Relaxed structures: AuInTe2

In AuInTe2, one Te atom in 16 (4-fold site) was replaced by As, Se or Sb. All runs used one cell of 32 atoms, in which the atoms and the lattice relaxed.

As substituting for Te (4-fold site) in AuInTe2 (P21), 1 in 16, relaxed in PBEsol:
32
Lattice="-6.7881 0.0067 7.6229 6.2514 0.1187 7.8568 -6.4473 8.8237 -0.0421" pbc="T T T"
Au -4.652 6.492 1.404
In -6.953 7.864 2.07
Te 1.763 0.323 3.365
Te -4.835 4.771 3.396
Te -8.579 7.067 4.281
Te -1.898 2.508 4.42
Te -1.888 6.92 4.475
In 0.56 1.591 5.642
In -6.496 5.623 5.606
In 0.341 5.644 5.835
Au -1.853 0.096 6.194
Au -2.093 4.331 6.326
Au -2.132 8.763 6.346
Te -11.28 7.773 6.726
Te -4.839 3.4 6.762
Te -4.911 7.807 6.771
As 1.746 3.57 6.98
Te -8.709 5.565 8.546
Te -2.144 1.209 8.561
Te -2.179 5.672 8.596
Te 4.288 1.288 8.655
Au -4.851 2.072 9.023
Au 1.594 2.289 9.081
Au -4.886 6.564 9.093
In -7.149 3.421 9.749
In -7.172 7.889 9.844
In -0.718 3.532 9.872
Te 1.444 0.534 11.091
Te -5.001 4.828 11.077
Te -2.322 2.635 12.132
In -0.096 1.318 13.407
Au -2.578 4.35 14.125

Se substituting for Te (4-fold site) in AuInTe2 (P21), 1 in 16, relaxed in PBEsol:
32
Lattice="-6.9358 -0.0137 7.5748 6.4079 0.0582 7.8223 -6.6276 8.7852 -0.0954" pbc="T T T"
Au -4.771 6.512 1.315
In -7.1 7.843 2.008
Te -4.905 4.689 3.206
Te 1.768 0.352 3.382
Te -8.653 6.922 4.259
Te -2 2.518 4.381
Te -1.943 6.901 4.401
In -6.373 5.677 5.475
In 0.285 1.333 5.657
In 0.267 5.524 5.715
Au -8.741 4.341 6.139
Au -8.721 8.751 6.158
Au -2.177 4.325 6.294
Au -2.076 8.736 6.284
Te -11.577 7.681 6.556
Te -4.96 3.358 6.705
Se 1.653 3.317 6.804
Te -4.904 7.786 6.755
Te -8.909 5.537 8.451
Te -2.245 1.156 8.583
Te -2.226 5.608 8.588
Te 4.431 1.217 8.677
Au -5.037 2.127 9.024
Au 1.542 2.191 9.008
Au -5.003 6.531 9.072
In -7.409 3.419 9.68
In -7.373 7.803 9.716
In -0.791 3.458 9.83
Te 1.5 0.437 10.973
Te -5.159 4.702 10.961
Te -2.31 2.557 12.101
In -0.026 1.253 13.285

Sb substituting for Te (4-fold site) in AuInTe2 (P21), 1 in 16, relaxed in PBEsol:
32
Lattice="-6.7588 -0.008 7.606 6.3147 0.0757 7.9239 -6.4837 8.8782 -0.1183" pbc="T T T"
Au -4.629 6.533 1.335
In -6.969 7.869 1.978
Te -4.781 4.814 3.336
Te 1.741 0.313 3.375
Te -8.541 7.031 4.229
Te -1.966 2.552 4.358
Te -1.915 6.997 4.421
In 0.366 1.426 5.643
In -6.368 5.695 5.562
In 0.327 5.775 5.731
Au -8.486 8.867 6.129
Au -2.025 4.334 6.309
Au -2.109 8.805 6.337
Te -11.305 7.853 6.664
Te -4.818 3.398 6.761
Te -4.848 7.849 6.775
Sb 1.742 3.544 7.002
Te -8.645 5.588 8.472
Te -2.11 1.201 8.58
Te -2.119 5.623 8.608
Te 4.369 1.239 8.741
Au -4.84 2.071 9.033
Au -4.834 6.56 9.065
Au 1.711 2.172 9.243
In -7.134 3.445 9.734
In -7.139 7.924 9.761
In -0.593 3.507 9.888
Te -4.966 4.818 11.039
Te 1.51 0.393 11.218
Te -2.24 2.624 12.119
In -0.045 1.319 13.455
Au -2.408 4.371 14.093
